Orthorhombic Sc2Ru3Sn from first principles

The starting structure is a calculated one from the Alexandria database (agm005820303).

How was it computed?
Structure relaxed by r2SCAN in our DFT code. Relaxed separately: the hybrid HSE06 (our DFT code).

Computing times, on virtual CPUs of a shared AMD EPYC server
Method | k-points | One run
r2SCAN (our DFT code) | 8×8×11 | 80 s on 1 CPU
r2SCAN+SOC (our DFT code) | 8×8×11 | 97 s on 2 CPUs
OFR2 (VASP) | 8×8×11 | not given
HSE06 (our DFT code) | 7×7×9 | 62 s on 6 CPUs
HSE12s (our DFT code) | 7×7×9 | 56 s on 6 CPUs
PBEsol+DMFT (w2dynamics) | 10×8×8 | not given
One run is the wall time to compute the 6-atom cell from scratch, at fixed geometry with those k-points, plus any analysis of its bands, orbitals and charges, which differs between methods. DMFT's k-points and times are for primitive cells, which can have fewer atoms, and one run covers its bands and all the iterations of its loop.

The plasma energy is the unscreened one, from the bands' slopes on the Fermi surface, which was sampled on a fine grid of its own, and not on the k-mesh. It is not the plasmon's energy, which is shifted by transitions between bands. Among metals that have been measured, Drude fits to optical data mostly come within 10% of such values for simple and noble metals. They are up to about 40% lower for transition metals and their compounds, and lower still for strongly correlated ones. The mean over directions is a root mean square. The resistivity is only the part that phonons cause in a perfect, ordered crystal, by the Boltzmann equation with harmonic phonons and no thermal expansion. In tests, half of 74 compounds measured 1.1 to 2 times r2SCAN's value, or 1.2 to 2.1 times PBEsol's, in part from their defects. A quarter measured more, carbides often several times as much, and a few about a third less than was computed. The mean over directions is the inverse of the mean conductivity, and is near a polycrystal's value. HSE06 tends to make a metal's bands too wide and its moments too large, so a GGA is often nearer to measurement.

Where are the atoms?
The crystal is orthorhombic (Cmmm). Its primitive cell in extended XYZ format, in Å:
6
Lattice="2.2261 -6.7582 0 2.2261 6.7582 0 0 0 3.2431" pbc="T T T"
Sc 2.226 -2.233 0
Sc 2.226 2.233 0
Ru 2.226 0 1.622
Ru 2.226 -4.521 1.622
Ru 2.226 4.521 1.622
Sn 0 0 0

What does the calculation predict?
Property | r2SCAN | HSE06
Formation energy (eV/atom) | −0.548 | −0.694
Volume per atom (Å³) | 16.26 | 16.12
Resistivity from phonons at 300 K (mean over directions), in μΩ cm | 11.5 | n/a
Drude plasma energy (mean over directions), in eV | 4.86 | n/a

It has no band gap in r2SCAN, and the states at the Fermi level are mainly Ru d. It has none in HSE06 or HSE12s either. Dynamical mean-field theory (PBEsol+DMFT in w2dynamics; U = 4.7 eV and J = 0.62 eV on Ru d) describes the paramagnet at 600 K. Such results depend on U and J. The paramagnet is a Fermi liquid. It has a mass enhancement of 1.1 and no large unscreened d moment.

What is known of its stability?
At 0 K, r2SCAN finds no imaginary vibration in a supercell of 216 atoms.